Crystal record: Hf2ZrCN2 (Pm)

This crystal was built from Hf2ZrN3 (P2/m; itself made from HfN by substitution) by replacing 33.3% of the N by C in an ordered pattern.

Method
Structure relaxed by PBEsol in the program VASP. Relaxed separately: the machine-learned potential PET-OMat-S.

Computing times, on virtual CPUs of a shared server
Method | k-points | One run
PBEsol (VASP) | 5×9×4 | 3.2 min on 1 CPU
r2SCAN (VASP) | 5×9×4 | 5.4 min on 2 CPUs
PET-OMat-S | n/a | under 1 s on 1 CPU
One run is the wall time to compute the 12-atom cell from scratch, at fixed geometry with those k-points, plus any analysis of its bands, orbitals and charges, which differs between methods.

The formation energy's elemental references include diamond-cubic C. The density of states is a broadened average over interpolated bands, and can be 20% or more from the value at the Fermi level itself.

Structure
The crystal is monoclinic (Pm). Its primitive cell in extended XYZ format, in Å:
12
Lattice="-5.5781 0 -0.0029 0 -3.2223 0 0.0041 0 7.874" pbc="T T T"
N -4.624 0 5.214
N -0.951 0 2.635
N -3.698 -1.611 2.651
N -2.794 0 0.014
C -1.875 -1.611 5.208
C -5.572 -1.611 0.016
Zr -0.924 0 6.558
Zr -4.657 0 1.305
Hf -3.715 -1.611 6.562
Hf -2.78 0 3.946
Hf -1.847 -1.611 1.299
Hf -0.012 -1.611 3.944

Properties
Property | PBEsol | PET-OMat-S
Formation energy (eV/atom) | −1.688 | −1.574
Volume per atom (Å³) | 11.79 | 12.13
Bulk modulus (GPa) | n/a | 240
Density of states within 0.4 eV of E_F (states/eV per atom) | 0.27 | n/a

It has no band gap in PBEsol, and the states at the Fermi level are mainly Hf d and Zr d.

Stability
At 0 K, PET-OMat-S finds no imaginary vibration in a supercell of 24 atoms. Its PBEsol energy of mixing from Hf2ZrN3 and Hf2ZrC3 in the P2/m structure is −36 meV/atom.